Crystal record: SrFeVF7 (C2)

The starting structure is that of BaCuFeF7 (C2), with Fe replaced by V, Cu replaced by Fe, and Ba replaced by Sr.

VASP relaxed the atoms and the lattice in PBE+U, with PBE PAW potentials (F, V_pv, Fe_pv, Sr_sv), a 520 eV cutoff, Gaussian smearing of 0.05 eV, U = 3.25 eV on V d, U = 5.3 eV on Fe d and 3×3×5 k-points along the computed cell's own vectors. r2SCAN was run once at that geometry, with no U, from the same starting spins. The spins are collinear and spin–orbit coupling is left out, so no moment has an orbital part. An atom's moment is the part within a sphere round it, so the atoms' moments needn't add up to the cell's. In a test, such moments on V to Ni lay typically 0.2 to 0.4 μB from measured ordered moments. In a test, a search of spin orders like the one below ended with antiparallel spins for three in four known antiferromagnets, and with parallel ones for seven in eight ferromagnets.

Computing times, on virtual CPUs of a shared Intel Xeon server
Method | k-points | Work | Runs | Total CPU time
PBE+U (VASP) | 3×3×5 | 1 cell of 20 atoms, relaxed | 12 | 55 h
r2SCAN (VASP) | 3×3×5 | 1 cell of 20 atoms, fixed geometry | 1 | 15 h
A total includes any relaxation, mostly from another method's geometry, and further runs for band edges, spin states, other properties or references, whose cells and meshes can differ.

The PBE+U formation energy is against the pure elements, each relaxed by the same method but with no U on V or Fe. It includes the fitted corrections of Wang et al. (2021) that the Materials Project uses: −0.462 eV for each F, −1.700 eV for each V and −2.256 eV for each Fe. In a test on known compounds, such values lay typically 0.05 eV per atom from measured enthalpies, and over 0.18 in one case of ten. It doesn't show whether the crystal is stable against other compounds.

Net spin moment of the 20-atom cell: PBE+U gives 0.00 μB, r2SCAN gives 0.00 μB
Formation energy: PBE+U gives −3.313 eV/atom
Volume: PBE+U gives 13.93 Å³ per atom

In PBE+U the state given has antiparallel spins that cancel, and a gap at the computed k-points. Its spins started with sizes of 3 μB on V and 5 μB on Fe. The crystal was first relaxed from a start with parallel spins, and two other patterns of signs were then tried at that geometry. The lower lay 5 meV per atom of Fe or V below the first state, so it was relaxed in its turn and is the one given. The first had parallel spins, with a net moment of 12.00 μB for this cell. So small a difference leaves the true order open. The relaxation kept the symmetry of the atoms and their starting spins. Any distortions of under 0.02 Å were then averaged out.

The crystal is monoclinic (C2). Its 20-atom cell in JSON:
{"lattice_angstrom": [[5.6403, -5.2265, 0.0102], [5.6403, 5.2265, 0.0102], [-2.8521, 0.0, 4.7209]], "species": ["F", "F", "F", "F", "F", "F", "F", "F", "F", "F", "F", "F", "F", "F", "V", "V", "Fe", "Fe", "Sr", "Sr"], "fractional": [[0.6744, 0.5647, 0.2752], [0.4353, 0.3256, 0.7248], [0.323, 0.4264, 0.2186], [0.5736, 0.677, 0.7814], [0.0723, 0.4741, 0.4949], [0.5259, 0.9277, 0.5051], [0.9377, 0.5037, 0.9834], [0.4963, 0.0623, 0.0166], [0.8138, 0.9317, 0.262], [0.0683, 0.1862, 0.738], [0.1814, 0.0945, 0.2257], [0.9055, 0.8186, 0.7743], [0.1855, 0.8145, 0.5], [0.8125, 0.1875, 0.0], [0.0736, 0.3025, 0.1184], [0.6975, 0.9264, 0.8816], [0.9208, 0.703, 0.3754], [0.297, 0.0792, 0.6246], [0.6481, 0.3519, 0.5], [0.3578, 0.6422, 0.0]]}

Spin moments in μB, in the same order of atoms:
PBE+U: 0.02 −0.02 0.01 −0.01 0.01 −0.01 0.02 −0.02 0.02 −0.02 −0.01 0.01 0.00 0.00 1.89 −1.89 3.78 −3.78 0.00 0.00
r2SCAN: 0.05 −0.05 0.01 −0.01 0.03 −0.03 0.03 −0.03 0.03 −0.03 −0.03 0.03 0.00 0.00 1.95 −1.95 3.78 −3.78 0.00 0.00